Relaxed structures: VPt3

In VPt3, one V atom in 8 was replaced by Cu, Cd or Sb. All runs used one cell of 32 atoms, in which the atoms and the lattice relaxed.

Cu substituting for V in VPt3 (I4/mmm), 1 in 8, spin-polarized, relaxed in r2SCAN (doubtful):
{"group": "P4/mmm", "cell": {"a": 7.727, "c": 7.876}, "sites": [["Cu", "1a", 0, 0, 0], ["Pt", "1b", 0, 0, 0.5], ["Pt", "1d", 0.5, 0.5, 0.5], ["Pt", "2e", 0, 0.5, 0.5], ["Pt", "4j", 0.2516, 0.2516, 0], ["Pt", "8s", 0, 0.2513, 0.2527], ["Pt", "8t", 0.2506, 0.5, 0.2495], ["V", "1c", 0.5, 0.5, 0], ["V", "2f", 0, 0.5, 0], ["V", "4k", 0.2498, 0.2498, 0.5]]}

Cu substituting for V in VPt3 (I4/mmm), 1 in 8, spin-polarized, relaxed in PBEsol:
{"group": "P4/mmm", "cell": {"a": 7.69, "c": 7.784}, "sites": [["Cu", "1a", 0, 0, 0], ["Pt", "1b", 0, 0, 0.5], ["Pt", "1d", 0.5, 0.5, 0.5], ["Pt", "2e", 0, 0.5, 0.5], ["Pt", "4j", 0.2514, 0.2514, 0], ["Pt", "8s", 0, 0.2515, 0.254], ["Pt", "8t", 0.2505, 0.5, 0.25], ["V", "1c", 0.5, 0.5, 0], ["V", "2f", 0, 0.5, 0], ["V", "4k", 0.2497, 0.2497, 0.5]]}

Cd substituting for V in VPt3 (I4/mmm), 1 in 8, spin-polarized, relaxed in r2SCAN (doubtful):
{"group": "P4/mmm", "cell": {"a": 7.755, "c": 7.926}, "sites": [["Cd", "1a", 0, 0, 0], ["Pt", "1b", 0, 0, 0.5], ["Pt", "1d", 0.5, 0.5, 0.5], ["Pt", "2e", 0, 0.5, 0.5], ["Pt", "4j", 0.2559, 0.2559, 0], ["Pt", "8s", 0, 0.2543, 0.257], ["Pt", "8t", 0.251, 0.5, 0.2507], ["V", "1c", 0.5, 0.5, 0], ["V", "2f", 0, 0.5, 0], ["V", "4k", 0.25, 0.25, 0.5]]}

Cd substituting for V in VPt3 (I4/mmm), 1 in 8, spin-polarized, relaxed in PBEsol:
{"group": "P4/mmm", "cell": {"a": 7.716, "c": 7.838}, "sites": [["Cd", "1a", 0, 0, 0], ["Pt", "1b", 0, 0, 0.5], ["Pt", "1d", 0.5, 0.5, 0.5], ["Pt", "2e", 0, 0.5, 0.5], ["Pt", "4j", 0.2563, 0.2563, 0], ["Pt", "8s", 0, 0.2543, 0.2577], ["Pt", "8t", 0.2509, 0.5, 0.2514], ["V", "1c", 0.5, 0.5, 0], ["V", "2f", 0, 0.5, 0], ["V", "4k", 0.2497, 0.2497, 0.5]]}

Sb substituting for V in VPt3 (I4/mmm), 1 in 8, spin-polarized, relaxed in r2SCAN (doubtful):
{"group": "P4/mmm", "cell": {"a": 7.772, "c": 7.929}, "sites": [["Pt", "1b", 0, 0, 0.5], ["Pt", "1d", 0.5, 0.5, 0.5], ["Pt", "2e", 0, 0.5, 0.5], ["Pt", "4j", 0.2572, 0.2572, 0], ["Pt", "8s", 0, 0.254, 0.255], ["Pt", "8t", 0.2513, 0.5, 0.2516], ["Sb", "1a", 0, 0, 0], ["V", "1c", 0.5, 0.5, 0], ["V", "2f", 0, 0.5, 0], ["V", "4k", 0.2506, 0.2506, 0.5]]}

Sb substituting for V in VPt3 (I4/mmm), 1 in 8, spin-polarized, relaxed in PBEsol:
{"group": "P4/mmm", "cell": {"a": 7.72, "c": 7.868}, "sites": [["Pt", "1b", 0, 0, 0.5], ["Pt", "1d", 0.5, 0.5, 0.5], ["Pt", "2e", 0, 0.5, 0.5], ["Pt", "4j", 0.258, 0.258, 0], ["Pt", "8s", 0, 0.254, 0.2564], ["Pt", "8t", 0.2512, 0.5, 0.2524], ["Sb", "1a", 0, 0, 0], ["V", "1c", 0.5, 0.5, 0], ["V", "2f", 0, 0.5, 0], ["V", "4k", 0.2509, 0.2509, 0.5]]}
